Relaxed structures: Sc5InN6

Biaxial strain was applied to Sc5InN6 in the (100) plane. Positive strain is tensile. The atoms and the rest of the lattice relaxed, so that the only stress is the imposed one.

Sc5InN6 (Cmmm), -1% biaxial strain in the (100) plane, relaxed in r2SCAN (VASP):
{"group": "Cmmm", "cell": {"a": 4.566, "b": 13.49, "c": 4.491}, "sites": [["In", "2a", 0, 0, 0], ["N", "2b", 0, 0.5, 0], ["N", "2d", 0, 0, 0.5], ["N", "4i", 0, 0.1716, 0], ["N", "4j", 0, 0.3345, 0.5], ["Sc", "2c", 0, 0.5, 0.5], ["Sc", "4i", 0, 0.3331, 0], ["Sc", "4j", 0, 0.1668, 0.5]]}

Sc5InN6 (Cmmm), -1% biaxial strain in the (100) plane, relaxed in PBE (VASP):
{"group": "Cmmm", "cell": {"a": 4.582, "b": 13.535, "c": 4.505}, "sites": [["In", "2a", 0, 0, 0], ["N", "2b", 0, 0.5, 0], ["N", "2d", 0, 0, 0.5], ["N", "4i", 0, 0.1723, 0], ["N", "4j", 0, 0.3346, 0.5], ["Sc", "2c", 0, 0.5, 0.5], ["Sc", "4i", 0, 0.3331, 0], ["Sc", "4j", 0, 0.1669, 0.5]]}

Sc5InN6 (Cmmm), +1% biaxial strain in the (100) plane, relaxed in r2SCAN (VASP):
{"group": "Cmmm", "cell": {"a": 4.509, "b": 13.762, "c": 4.581}, "sites": [["In", "2a", 0, 0, 0], ["N", "2b", 0, 0.5, 0], ["N", "2d", 0, 0, 0.5], ["N", "4i", 0, 0.1719, 0], ["N", "4j", 0, 0.3346, 0.5], ["Sc", "2c", 0, 0.5, 0.5], ["Sc", "4i", 0, 0.3328, 0], ["Sc", "4j", 0, 0.1668, 0.5]]}

Sc5InN6 (Cmmm), +1% biaxial strain in the (100) plane, relaxed in PBE (VASP):
{"group": "Cmmm", "cell": {"a": 4.523, "b": 13.808, "c": 4.596}, "sites": [["In", "2a", 0, 0, 0], ["N", "2b", 0, 0.5, 0], ["N", "2d", 0, 0, 0.5], ["N", "4i", 0, 0.1727, 0], ["N", "4j", 0, 0.3347, 0.5], ["Sc", "2c", 0, 0.5, 0.5], ["Sc", "4i", 0, 0.3326, 0], ["Sc", "4j", 0, 0.1669, 0.5]]}

Sc5InN6 (Cmmm), +2% biaxial strain in the (100) plane, relaxed in r2SCAN (VASP):
{"group": "Cmmm", "cell": {"a": 4.483, "b": 13.898, "c": 4.627}, "sites": [["In", "2a", 0, 0, 0], ["N", "2b", 0, 0.5, 0], ["N", "2d", 0, 0, 0.5], ["N", "4i", 0, 0.1721, 0], ["N", "4j", 0, 0.3346, 0.5], ["Sc", "2c", 0, 0.5, 0.5], ["Sc", "4i", 0, 0.3326, 0], ["Sc", "4j", 0, 0.1668, 0.5]]}

Sc5InN6 (Cmmm), +2% biaxial strain in the (100) plane, relaxed in PBE (VASP):
{"group": "Cmmm", "cell": {"a": 4.496, "b": 13.945, "c": 4.642}, "sites": [["In", "2a", 0, 0, 0], ["N", "2b", 0, 0.5, 0], ["N", "2d", 0, 0, 0.5], ["N", "4i", 0, 0.1729, 0], ["N", "4j", 0, 0.3348, 0.5], ["Sc", "2c", 0, 0.5, 0.5], ["Sc", "4i", 0, 0.3324, 0], ["Sc", "4j", 0, 0.1669, 0.5]]}

Sc5InN6 (Cmmm), +2% biaxial strain in the (100) plane, other dimensions held, relaxed in r2SCAN (VASP):
{"group": "Cmmm", "cell": {"a": 4.537, "b": 13.898, "c": 4.627}, "sites": [["In", "2a", 0, 0, 0], ["N", "2b", 0, 0.5, 0], ["N", "2d", 0, 0, 0.5], ["N", "4i", 0, 0.1721, 0], ["N", "4j", 0, 0.3346, 0.5], ["Sc", "2c", 0, 0.5, 0.5], ["Sc", "4i", 0, 0.3326, 0], ["Sc", "4j", 0, 0.1668, 0.5]]}

Sc5InN6 (Cmmm), +2% biaxial strain in the (100) plane, other dimensions held, relaxed in PBE (VASP):
{"group": "Cmmm", "cell": {"a": 4.552, "b": 13.945, "c": 4.642}, "sites": [["In", "2a", 0, 0, 0], ["N", "2b", 0, 0.5, 0], ["N", "2d", 0, 0, 0.5], ["N", "4i", 0, 0.1729, 0], ["N", "4j", 0, 0.3347, 0.5], ["Sc", "2c", 0, 0.5, 0.5], ["Sc", "4i", 0, 0.3324, 0], ["Sc", "4j", 0, 0.1669, 0.5]]}
